Relaxed structures: La3Cu

The crystal structure of La3Cu was changed from Pnma to P4/mmm or Imm2. The composition was held, and the atoms and the lattice relaxed within each structure's symmetry.

La3Cu (P4/mmm), relaxed in r2SCAN (VASP):
{"group": "P4/mmm", "cell": {"a": 3.683, "c": 9.043}, "sites": [["Cu", "1b", 0, 0, 0.5], ["La", "1a", 0, 0, 0], ["La", "2h", 0.5, 0.5, 0.3063]]}

La3Cu (P4/mmm), relaxed in PBEsol (Quantum ESPRESSO):
{"group": "P4/mmm", "cell": {"a": 3.616, "c": 8.623}, "sites": [["Cu", "1b", 0, 0, 0.5], ["La", "1a", 0, 0, 0], ["La", "2h", 0.5, 0.5, 0.2979]]}

La3Cu (Imm2), relaxed in PBEsol (Quantum ESPRESSO):
{"group": "Imm2", "cell": {"a": 3.598, "b": 10.903, "c": 5.769}, "sites": [["Cu", "2b", 0, 0.5, 0.0839], ["La", "2a", 0, 0, 0.0042], ["La", "4d", 0, 0.2038, 0.4318]]}
